Relaxed structures: RuO2

Shear strain was applied to RuO2 between [100] and [001]. The strain is the decrease of the right angle between them, in hundredths of a radian. Only the atoms relaxed in the strained cells.

RuO2 (P42/mnm), relaxed in rMS-RPBEl (VASP):
{"group": "P4_2/mnm", "cell": {"a": 4.516, "c": 3.123}, "sites": [["O", "4f", 0.1949, 0.8051, 0.5], ["Ru", "2a", 0, 0, 0]]}

RuO2 (P42/mnm), +1.12% shear strain between [100] and [001], relaxed in r2SCAN (our DFT code):
{"group": "P2_1/c", "cell": {"a": 3.107, "b": 4.48, "c": 5.423, "beta": 124.31}, "sites": [["O", "4e", 0.3071, 0.6947, 0.3053], ["Ru", "2a", 0, 0, 0]]}

RuO2 (P42/mnm), +1.12% shear strain between [100] and [001], relaxed in PBEsol (our DFT code):
{"group": "P2_1/c", "cell": {"a": 3.092, "b": 4.466, "c": 5.403, "beta": 124.26}, "sites": [["O", "4e", 0.3081, 0.6939, 0.3061], ["Ru", "2a", 0, 0, 0]]}

RuO2 (P42/mnm), +1.12% shear strain between [100] and [001], relaxed in LDA (VASP):
{"group": "P2_1/c", "cell": {"a": 3.08, "b": 4.432, "c": 5.369, "beta": 124.36}, "sites": [["O", "4e", 0.3085, 0.6936, 0.3064], ["Ru", "2a", 0, 0, 0]]}

RuO2 (P42/mnm), +1.12% shear strain between [100] and [001], relaxed in rMS-RPBEl (VASP):
{"group": "P2_1/c", "cell": {"a": 3.122, "b": 4.516, "c": 5.462, "beta": 124.22}, "sites": [["O", "4e", 0.3068, 0.6949, 0.305], ["Ru", "2a", 0, 0, 0]]}

RuO2 (P42/mnm), +2.25% shear strain between [100] and [001], relaxed in LDA (VASP):
{"group": "P2_1/c", "cell": {"a": 3.08, "b": 4.432, "c": 5.341, "beta": 123.92}, "sites": [["O", "4e", 0.3106, 0.6935, 0.3063], ["Ru", "2a", 0, 0, 0]]}

RuO2 (P42/mnm), +2.25% shear strain between [100] and [001], relaxed in rMS-RPBEl (VASP):
{"group": "P2_1/c", "cell": {"a": 3.123, "b": 4.516, "c": 5.433, "beta": 123.78}, "sites": [["O", "4e", 0.3085, 0.6949, 0.305], ["Ru", "2a", 0, 0, 0]]}

RuO2 (P42/mnm), +3.38% shear strain between [100] and [001], relaxed in r2SCAN (our DFT code):
{"group": "P2_1/c", "cell": {"a": 3.107, "b": 4.48, "c": 5.366, "beta": 123.43}, "sites": [["O", "4e", 0.3105, 0.6944, 0.305], ["Ru", "2a", 0, 0, 0]]}

RuO2 (P42/mnm), +3.38% shear strain between [100] and [001], relaxed in PBEsol (our DFT code):
{"group": "P2_1/c", "cell": {"a": 3.092, "b": 4.466, "c": 5.346, "beta": 123.38}, "sites": [["O", "4e", 0.3119, 0.6937, 0.3059], ["Ru", "2a", 0, 0, 0]]}

RuO2 (P42/mnm), +3.38% shear strain between [100] and [001], relaxed in LDA (VASP):
{"group": "P2_1/c", "cell": {"a": 3.08, "b": 4.432, "c": 5.312, "beta": 123.48}, "sites": [["O", "4e", 0.3126, 0.6934, 0.3062], ["Ru", "2a", 0, 0, 0]]}

RuO2 (P42/mnm), +3.38% shear strain between [100] and [001], relaxed in r2SCAN+D3(BJ)-ATM (our DFT code):
{"group": "P2_1/c", "cell": {"a": 3.104, "b": 4.473, "c": 5.359, "beta": 123.44}, "sites": [["O", "4e", 0.3107, 0.6944, 0.3051], ["Ru", "2a", 0, 0, 0]]}

RuO2 (P42/mnm), +3.38% shear strain between [100] and [001], relaxed in rMS-RPBEl (VASP):
{"group": "P2_1/c", "cell": {"a": 3.123, "b": 4.516, "c": 5.404, "beta": 123.34}, "sites": [["O", "4e", 0.3101, 0.6948, 0.3048], ["Ru", "2a", 0, 0, 0]]}
